Relaxed structures: Cs3RbNa2BiAs

In Cs3RbNa2BiAs, every Cs atom was replaced by In, Hg or Fr. Each began in the structure of Cs3RbNa2BiAs, and the atoms and the lattice relaxed within its symmetry.

Cs3RbNa2BiAs (P3m1), relaxed in WC (SIESTA):
{"group": "P3m1", "cell": {"a": 5.647, "c": 11.767}, "sites": [["As", "1b", "1/3", "2/3", 0.6713], ["Bi", "1a", 0, 0, 0.1645], ["Cs", "1a", 0, 0, 0.5136], ["Cs", "1b", "1/3", "2/3", 0.3391], ["Cs", "1b", "1/3", "2/3", 0.9922], ["Na", "1c", "2/3", "1/3", 0.1642], ["Na", "1c", "2/3", "1/3", 0.6763], ["Rb", "1a", 0, 0, 0.8241]]}

In3RbNa2BiAs (P3m1), relaxed in PBEsol (VASP):
{"group": "P3m1", "cell": {"a": 5.442, "c": 10.449}, "sites": [["As", "1b", "1/3", "2/3", 0.5984], ["Bi", "1a", 0, 0, 0.2071], ["In", "1a", 0, 0, 0.5104], ["In", "1b", "1/3", "2/3", 0.0737], ["In", "1b", "1/3", "2/3", 0.3485], ["Na", "1c", "2/3", "1/3", 0.1835], ["Na", "1c", "2/3", "1/3", 0.5764], ["Rb", "1a", 0, 0, 0.8473]]}

Hg3RbNa2BiAs (P3m1), relaxed in PBEsol (VASP):
{"group": "P3m1", "cell": {"a": 5.035, "c": 10.94}, "sites": [["As", "1b", "1/3", "2/3", 0.6073], ["Bi", "1a", 0, 0, 0.256], ["Hg", "1a", 0, 0, 0.5621], ["Hg", "1b", "1/3", "2/3", 0.0684], ["Hg", "1b", "1/3", "2/3", 0.3543], ["Na", "1c", "2/3", "1/3", 0.1515], ["Na", "1c", "2/3", "1/3", 0.4837], ["Rb", "1a", 0, 0, 0.8619]]}

Hg3RbNa2BiAs (P3m1), relaxed in WC (SIESTA):
{"group": "P3m1", "cell": {"a": 4.899, "c": 10.879}, "sites": [["As", "1b", "1/3", "2/3", 0.6175], ["Bi", "1a", 0, 0, 0.2596], ["Hg", "1a", 0, 0, 0.5614], ["Hg", "1b", "1/3", "2/3", 0.0626], ["Hg", "1b", "1/3", "2/3", 0.3589], ["Na", "1c", "2/3", "1/3", 0.1452], ["Na", "1c", "2/3", "1/3", 0.4803], ["Rb", "1a", 0, 0, 0.8599]]}

Fr3RbNa2BiAs (P3m1), relaxed in PBEsol (VASP):
{"group": "P3m1", "cell": {"a": 5.585, "c": 12.985}, "sites": [["As", "1b", "1/3", "2/3", 0.682], ["Bi", "1a", 0, 0, 0.1597], ["Fr", "1a", 0, 0, 0.5249], ["Fr", "1b", "1/3", "2/3", 0.3265], ["Fr", "1b", "1/3", "2/3", 0.992], ["Na", "1c", "2/3", "1/3", 0.1589], ["Na", "1c", "2/3", "1/3", 0.6834], ["Rb", "1a", 0, 0, 0.8179]]}

Fr3RbNa2BiAs (P3m1), held on the lattice of Cs3RbNa2BiAs, relaxed in r2SCAN (VASP):
{"group": "P3m1", "cell": {"a": 5.677, "c": 12.375}, "sites": [["As", "1b", "1/3", "2/3", 0.6775], ["Bi", "1a", 0, 0, 0.1611], ["Fr", "1a", 0, 0, 0.519], ["Fr", "1b", "1/3", "2/3", 0.3343], ["Fr", "1b", "1/3", "2/3", 0.9894], ["Na", "1c", "2/3", "1/3", 0.1605], ["Na", "1c", "2/3", "1/3", 0.6801], ["Rb", "1a", 0, 0, 0.8235]]}

Fr3RbNa2BiAs (P3m1), held on the lattice of Cs3RbNa2BiAs, relaxed in PBEsol (VASP):
{"group": "P3m1", "cell": {"a": 5.637, "c": 12.053}, "sites": [["As", "1b", "1/3", "2/3", 0.6753], ["Bi", "1a", 0, 0, 0.1621], ["Fr", "1a", 0, 0, 0.5173], ["Fr", "1b", "1/3", "2/3", 0.3353], ["Fr", "1b", "1/3", "2/3", 0.9906], ["Na", "1c", "2/3", "1/3", 0.1618], ["Na", "1c", "2/3", "1/3", 0.6789], ["Rb", "1a", 0, 0, 0.8239]]}
